Relaxed structures: Co2SiO4

In Co2SiO4, one Si atom in 4 was replaced by Al or Ga. All runs used one cell of 28 atoms, in which the atoms and the lattice relaxed.

Co2SiO4 (I41/amd), spin-polarized, relaxed in PBE (Quantum ESPRESSO):
{"group": "I4_1/amd", "origin": 2, "cell": {"a": 5.759, "c": 8.143}, "sites": [["Co", "8d", 0, 0, 0.5], ["O", "16h", 0, 0.0148, 0.7573], ["Si", "4a", 0, 0.25, 0.875]]}

Al substituting for Si in Co2SiO4 (I41/amd), 1 in 4, spin-polarized, relaxed in PBE (Quantum ESPRESSO):
{"group": "P-4m2", "cell": {"a": 5.777, "c": 8.17}, "sites": [["Al", "1d", 0, 0, 0.5], ["Co", "4j", 0, 0.2507, 0.1243], ["Co", "4k", 0.2473, 0.5, 0.3724], ["O", "4j", 0, 0.2509, 0.3719], ["O", "4j", 0, 0.2652, 0.8669], ["O", "4k", 0.2353, 0.5, 0.6314], ["O", "4k", 0.2648, 0.5, 0.116], ["Si", "1b", 0.5, 0.5, 0], ["Si", "2g", 0, 0.5, 0.7488]]}

Ga substituting for Si in Co2SiO4 (I41/amd), 1 in 4, spin-polarized, relaxed in PBE (Quantum ESPRESSO):
{"group": "P-4m2", "cell": {"a": 5.794, "c": 8.201}, "sites": [["Co", "4j", 0, 0.249, 0.1193], ["Co", "4k", 0.2593, 0.5, 0.3725], ["Ga", "1d", 0, 0, 0.5], ["O", "4j", 0, 0.2631, 0.3656], ["O", "4j", 0, 0.2656, 0.8653], ["O", "4k", 0.2329, 0.5, 0.631], ["O", "4k", 0.2653, 0.5, 0.1156], ["Si", "1b", 0.5, 0.5, 0], ["Si", "2g", 0, 0.5, 0.7488]]}
